Relaxed structures: MnZnPBr

In MnZnPBr, every Mn atom was replaced by Fe, Ni or Cd. Each began in the structure of MnZnPBr, and the atoms and the lattice relaxed within its symmetry.

CdZnPBr (R3m), held on the lattice of MnZnPBr, relaxed in rev-vdW-DF2 (VASP):
{"group": "R3m", "cell": {"a": 3.829, "c": 19.351}, "sites": [["Br", "3a", 0, 0, 0.748], ["Cd", "3a", 0, 0, 0.9865], ["P", "3a", 0, 0, 0.2377], ["Zn", "3a", 0, 0, 0.5278]]}
